Relaxed structures: NaSi2

Films of NaSi2 with (001) faces were cut to different thicknesses. Each has the bulk's composition, and bare surfaces. The in-plane lattice was held at the bulk's, and all atoms relaxed.

The (001) surface of NaSi2 (P4132), 4.8 Å film, relaxed in PBEsol (VASP):
9
Lattice="6.3582 0 0 0 6.3582 0 0 0 16.7221" pbc="T T F"
Si 4.119 0.768 6.273
Na 0.947 6.106 6.275
Si 2.753 1.791 7.785
Si 3.837 5.835 8.275
Na 5.765 2.182 8.361
Si 2.113 4.111 8.447
Si 6.157 5.195 8.937
Na 1.842 0.642 10.447
Si 0.822 3.829 10.449

The (001) surface of NaSi2 (P4132), 6.4 Å film, relaxed in PBEsol (VASP):
12
Lattice="6.3582 0 0 0 6.3582 0 0 0 18.3138" pbc="T T F"
Si 4.13 0.734 6.326
Na 0.683 0.045 7.039
Na 5.486 3.244 7.415
Si 2.982 1.715 8.015
Si 2.102 3.926 8.288
Si 3.692 5.773 8.263
Si 5.281 5.611 10.025
Si 0.513 3.764 10.051
Si 6.161 1.464 10.299
Na 2.307 6.294 10.898
Na 3.862 3.134 11.275
Si 0.951 2.445 11.988

The (001) surface of NaSi2 (P4132), 8.0 Å film, relaxed in PBEsol (VASP):
15
Lattice="6.3582 0 0 0 6.3582 0 0 0 19.9055" pbc="T T F"
Na 0.503 5.225 6.111
Si 2.715 0.653 7.076
Si 1.515 2.739 7.655
Na 4.913 2.695 7.94
Si 4.705 5.885 7.948
Si 2.603 4.797 8.177
Si 1.006 4.046 9.787
Na 2.352 0.763 9.953
Si 5.635 5.775 10.118
Si 0.029 1.014 11.729
Si 1.116 3.116 11.957
Na 4.284 3.324 11.966
Si 4.329 6.284 12.251
Si 2.243 1.125 12.83
Na 0.456 5.272 13.794
